Relaxed structures: NaCuSn

In NaCuSn, every Cu atom was replaced by Fe, Zn or Ag. Each began in the structure of NaCuSn, and the atoms and the lattice relaxed within its symmetry.

NaAgSn (P63/mmc), held on the lattice of NaCuSn, relaxed in PBE (GPAW):
{"group": "P6_3/mmc", "cell": {"a": 4.728, "c": 6.294}, "sites": [["Ag", "2d", "1/3", "2/3", 0.75], ["Na", "2a", 0, 0, 0], ["Sn", "2c", "1/3", "2/3", 0.25]]}
